Relaxed structures: InAu2Sb

Films of InAu2Sb with (110) faces were cut to different thicknesses. Each has the bulk's composition, and bare surfaces. Indices refer to the conventional cell of the ordered crystal (Pmmm). On the tetragonal axes of the simpler crystal in which In and Au aren't told apart, (110) is of the type {110}. The in-plane lattice was held at the bulk's, and all atoms relaxed.

The (110) surface of InAu2Sb (P4/mmm), 5.6 Å film, relaxed in r2SCAN:
8
Lattice="5.6709 0 0 0 5.7228 0 0 0 15.8116" pbc="T T F"
Au 0.138 2.861 6.443
Sb 0.139 0 6.51
In 2.974 2.861 6.534
Au 2.974 0 6.562
Au 0.139 0 9.249
Sb 2.975 0 9.301
In 0.139 2.861 9.277
Au 2.975 2.861 9.369

The (110) surface of InAu2Sb (P4/mmm), 5.6 Å film, relaxed in PBEsol:
8
Lattice="5.6265 0 0 0 5.6683 0 0 0 15.8116" pbc="T T F"
Au 0.136 2.834 6.441
Sb 0.134 0 6.536
Au 2.947 0 6.552
In 2.949 2.834 6.554
Au 0.142 0 9.26
Sb 2.955 0 9.276
In 0.139 2.834 9.257
Au 2.953 2.834 9.371

The (110) surface of InAu2Sb (P4/mmm), 8.4 Å film, relaxed in r2SCAN:
12
Lattice="5.6709 0 0 0 5.7228 0 0 0 18.6231" pbc="T T F"
Au 3.012 0 6.413
Au 0.164 2.861 6.403
In 2.998 2.861 6.514
Sb 0.177 0 6.591
Au 0.185 0 9.312
Sb 3.021 0 9.312
In 0.185 2.861 9.312
Au 3.021 2.861 9.312
Sb 0.194 0 12.032
In 3.043 2.861 12.109
Au 3.029 0 12.21
Au 0.206 2.861 12.221

The (110) surface of InAu2Sb (P4/mmm), 8.4 Å film, relaxed in PBEsol:
12
Lattice="5.6265 0 0 0 5.6683 0 0 0 18.6231" pbc="T T F"
Au 2.986 0 6.431
Au 0.135 2.834 6.425
In 2.945 2.834 6.536
Sb 0.172 0 6.611
Au 0.184 0 9.312
Sb 2.997 0 9.312
In 0.184 2.834 9.312
Au 2.997 2.834 9.312
Sb 0.195 0 12.012
In 3.049 2.834 12.087
Au 3.008 0 12.192
Au 0.233 2.834 12.198

The (110) surface of InAu2Sb (P4/mmm), 11.2 Å film, relaxed in r2SCAN:
16
Lattice="5.6709 0 0 0 5.7228 0 0 0 21.4347" pbc="T T F"
Au 3.046 0 6.184
Au 0.203 2.861 6.422
Sb 0.212 0 6.481
In 3.039 2.861 6.564
Au 0.224 0 9.203
In 0.205 2.861 9.225
Au 3.043 2.861 9.372
Sb 3.059 0 9.483
Sb 0.24 0 11.952
Au 0.255 2.861 12.063
Au 3.075 0 12.231
In 3.093 2.861 12.209
In 0.259 2.861 14.871
Sb 3.086 0 14.954
Au 3.095 2.861 15.013
Au 0.252 0 15.251

The (110) surface of InAu2Sb (P4/mmm), 11.2 Å film, relaxed in PBEsol (doubtful: this method may have relaxed the cell to another structure than the given one):
16
Lattice="5.6265 0 0 0 5.6683 0 0 0 21.4347" pbc="T T F"
Au 2.427 0 6.458
Au 5.308 2.834 6.498
Sb 5.235 0 6.734
In 2.501 2.834 6.708
In 5.264 2.834 9.249
Sb 2.466 0 9.323
Au 5.269 0 9.464
Au 2.465 2.834 9.529
Au 0.807 2.834 11.906
Au 3.63 0 11.97
Sb 0.806 0 12.112
In 3.635 2.834 12.186
Sb 3.663 0 14.7
In 0.771 2.834 14.727
Au 3.591 2.834 14.937
Au 0.845 0 14.977
